Relaxed structures: Ba2Y2O5

In Ba2Y2O5, every Y atom was replaced by Al, Sc, La or Er. Each began in the structure of Ba2Y2O5, and the atoms and the lattice relaxed within its symmetry.

Ba2Y2O5 (C2/m), relaxed in PBEsol:
{"group": "C2/m", "cell": {"a": 12.244, "b": 4.251, "c": 7.039, "beta": 123.64}, "sites": [["Ba", "4i", 0.1302, 0.5, 0.9805], ["O", "2a", 0, 0, 0], ["O", "4i", 0.1132, 0, 0.7271], ["O", "4i", 0.1561, 0.5, 0.3787], ["Y", "4i", 0.1122, 0, 0.413]]}

Ba2Sc2O5 (C2/m), relaxed in PBEsol:
{"group": "C2/m", "cell": {"a": 11.684, "b": 4.195, "c": 6.229, "beta": 107.81}, "sites": [["Ba", "4i", 0.1069, 0.5, 0.3274], ["O", "2a", 0, 0, 0], ["O", "4i", 0.1528, 0, 0.5792], ["O", "4i", 0.1685, 0.5, 0.9446], ["Sc", "4i", 0.1511, 0, 0.8887]]}

Ba2Sc2O5 (C2/m), relaxed in HSE06:
{"group": "C2/m", "cell": {"a": 11.788, "b": 4.194, "c": 6.303, "beta": 107.12}, "sites": [["Ba", "4i", 0.108, 0.5, 0.3287], ["O", "2a", 0, 0, 0], ["O", "4i", 0.1516, 0, 0.5827], ["O", "4i", 0.1702, 0.5, 0.9483], ["Sc", "4i", 0.1511, 0, 0.8896]]}

Ba2La2O5 (C2/m), relaxed in r2SCAN:
{"group": "C2/m", "cell": {"a": 13.09, "b": 4.401, "c": 7.467, "beta": 124.56}, "sites": [["Ba", "4i", 0.1313, 0.5, 0.9889], ["La", "4i", 0.1087, 0, 0.4087], ["O", "2a", 0, 0, 0], ["O", "4i", 0.1217, 0, 0.7421], ["O", "4i", 0.1573, 0.5, 0.3648]]}

Ba2La2O5 (C2/m), relaxed in HSE06:
{"group": "C2/m", "cell": {"a": 13.047, "b": 4.384, "c": 7.467, "beta": 124.56}, "sites": [["Ba", "4i", 0.1318, 0.5, 0.9913], ["La", "4i", 0.1084, 0, 0.4086], ["O", "2a", 0, 0, 0], ["O", "4i", 0.1212, 0, 0.741], ["O", "4i", 0.1573, 0.5, 0.3646]]}

Ba2Er2O5 (C2/m), spin-polarized, relaxed in HSE06:
{"group": "C2/m", "cell": {"a": 12.283, "b": 4.27, "c": 7.062, "beta": 123.69}, "sites": [["Ba", "4i", 0.1296, 0.5, 0.9797], ["Er", "4i", 0.1125, 0, 0.4142], ["O", "2a", 0, 0, 0], ["O", "4i", 0.1131, 0, 0.7259], ["O", "4i", 0.1564, 0.5, 0.3818]]}

Ba2La2O5 (C2/m), held on the lattice of Ba2Y2O5, relaxed in PBEsol:
{"group": "C2/m", "cell": {"a": 12.244, "b": 4.251, "c": 7.039, "beta": 123.64}, "sites": [["Ba", "4i", 0.1299, 0.5, 0.976], ["La", "4i", 0.1086, 0, 0.4049], ["O", "2a", 0, 0, 0], ["O", "4i", 0.1249, 0, 0.7471], ["O", "4i", 0.1576, 0.5, 0.3588]]}

Ba2La2O5 (C2/m), held on the lattice of Ba2Y2O5, relaxed in r2SCAN:
{"group": "C2/m", "cell": {"a": 12.347, "b": 4.299, "c": 7.083, "beta": 123.72}, "sites": [["Ba", "4i", 0.1297, 0.5, 0.9754], ["La", "4i", 0.109, 0, 0.4054], ["O", "2a", 0, 0, 0], ["O", "4i", 0.1247, 0, 0.7471], ["O", "4i", 0.1563, 0.5, 0.3602]]}

Ba2La2O5 (C2/m), held on the lattice of Ba2Y2O5, relaxed in HSE06:
{"group": "C2/m", "cell": {"a": 12.328, "b": 4.278, "c": 7.089, "beta": 123.8}, "sites": [["Ba", "4i", 0.1301, 0.5, 0.9777], ["La", "4i", 0.1087, 0, 0.4055], ["O", "2a", 0, 0, 0], ["O", "4i", 0.1241, 0, 0.7463], ["O", "4i", 0.1565, 0.5, 0.3601]]}
